Tetragonal Sc2ZrTiAu8 from first principles

This crystal was modelled from ScTiAg4 (P4/mmm) by replacing 50% of the Ti by Zr in an ordered pattern, then replacing Ag by Au.

Our DFT code relaxed the cell in r2SCAN, with our DFT code's soft PAW datasets, plane waves to 500 eV, Gaussian smearing of 0.1 eV. A copy was also relaxed with the hybrid HSE06 (our DFT code) and PBEsol (our DFT code).

Computing times, on virtual CPUs of a shared Intel Xeon server
Method | k-points | One run
r2SCAN (our DFT code) | 6×6×6 | 3.3 min on 2 CPUs
PBEsol (our DFT code) | 6×6×6 | 2.8 min on 1 CPU
r2SCAN (our DFT code, second run) | 6×6×6 | 4.1 min on 4 CPUs
rMS-RPBEl (VASP) | 6×6×6 | not given
HSE06 (our DFT code) | 6×6×6 | 2.8 min on 16 CPUs
HSEsol (our DFT code) | 6×6×6 | 2.7 min on 16 CPUs
PBEsol+DMFT (w2dynamics) | 8×8×8 | not given
One run is the wall time to compute the 12-atom cell from scratch, at fixed geometry with those k-points, plus any analysis of its bands, orbitals and charges, which differs between methods. DMFT's k-points and times are for primitive cells, which can have fewer atoms, and one run covers its bands and all the iterations of its loop.

r2SCAN tends to overstate a metal's moments. HSE06 tends to make a metal's bands too wide and its moments too large, so a GGA is often nearer to measurement. The density of states is a broadened average over interpolated bands, and can be 20% or more from the value at the Fermi level itself. The spins were started parallel, and another order may lie lower.

data_Sc2ZrTiAu8
_symmetry_space_group_name_H-M 'I4/mmm'
_symmetry_Int_Tables_number 139
_cell_length_a 4.985
_cell_length_b 4.985
_cell_length_c 17.46
_cell_angle_alpha 90
_cell_angle_beta 90
_cell_angle_gamma 90
loop_
_atom_site_label
_atom_site_fract_x
_atom_site_fract_y
_atom_site_fract_z
Sc1 0 0.5 0.25
Zr1 0 0 0.5
Ti1 0 0 0
Au1 0 0.5 0.0823
Au2 0 0 0.331
Au3 0 0 0.1658

Property | Method and value
Formation energy (eV/atom) | r2SCAN gives −0.736, HSE06 gives −0.734, PBEsol gives −0.716
Spin moment per atom (μB) | r2SCAN gives 0.09, HSE06 gives 0.09, PBEsol gives 0.04
Volume per atom (Å³) | r2SCAN gives 18.08, HSE06 gives 18.08, PBEsol gives 17.59
Bulk modulus (GPa) | PBEsol gives 156
Density of states within 0.4 eV of E_F (states/eV per atom) | r2SCAN gives 0.36, HSE06 gives 0.24, PBEsol gives 0.43
Shear modulus (GPa) | PBEsol gives 51

It has no band gap in r2SCAN. It has none in HSE06 or HSEsol either. Dynamical mean-field theory (PBEsol+DMFT in w2dynamics; U = 3.7 eV and J = 0.57 eV on Ti d) describes the paramagnet at 600 K. Such results depend on U and J. The paramagnet is a Fermi liquid. It has a mass enhancement of 1.4 and no large unscreened d moment.

At 0 K, r2SCAN finds no imaginary vibration at the zone centre.